Computed properties of Cs4BiSbCl12 (P-3m1)

This crystal was modelled from Cs4BiTaF12 (P-3m1; itself made from Cs2ZrF6 by substitution) by replacing F by Cl, then replacing Ta by Sb.

Method
VASP relaxed the cell in PBE, with PBE PAW potentials (Cl, Sb, Cs_sv, Bi_d), a 500 eV cutoff, Gaussian smearing of 0.02 eV. That geometry also served for the hybrid HSE06 (VASP) and r2SCAN (VASP). A copy was also relaxed with the machine-learned potential MACE-MPA-0.

Computing times, on virtual CPUs of a shared server
Method | k-points | One run
PBE (VASP) | 3×3×2 | 2.8 min on 4 CPUs
r2SCAN (VASP) | 3×3×2 | 7 min on 6 CPUs
HSE06 (VASP) | 2×2×1 | 3.8 min on 4 CPUs
MACE-MPA-0 | n/a | under 1 s on 1 CPU
One run is the wall time to compute the 18-atom cell from scratch, at fixed geometry with those k-points, plus any analysis of its bands, orbitals and charges, which differs between methods.

Spin-orbit coupling is left out of the properties listed below, though the crystal holds Bi.

Structure
data_Cs4BiSbCl12
_symmetry_space_group_name_H-M 'P-3m1'
_symmetry_Int_Tables_number 164
_cell_length_a 7.69
_cell_length_b 7.69
_cell_length_c 13.397
_cell_angle_alpha 90
_cell_angle_beta 90
_cell_angle_gamma 120
loop_
_atom_site_label
_atom_site_fract_x
_atom_site_fract_y
_atom_site_fract_z
Cl1 0.3345 0.1673 0.3819
Cl2 0.1491 0.2982 0.1028
Cs1 0.6667 0.3333 0.1841
Cs2 0.3333 0.6667 0.4134
Sb1 0 0 0
Bi1 0 0 0.5

Bi has 6 Cl at 2.73 Å; Sb has 6 Cl at 2.42 Å.

Properties
Band gap (eV): PBE gives 0.28, HSE06 gives 1.20, r2SCAN gives 0.51
Formation energy (eV/atom): PBE gives −1.421, MACE-MPA-0 gives −1.541
Volume per atom (Å³): PBE gives 38.11, MACE-MPA-0 gives 40.58
Bulk modulus (GPa): MACE-MPA-0 gives 6

Experiment
A sample of this composition has been made, with a cell that fits I41/amd (quoted by Benin et al., 2021).

Stability
At 0 K, MACE-MPA-0 finds no imaginary vibration in a supercell of 72 atoms.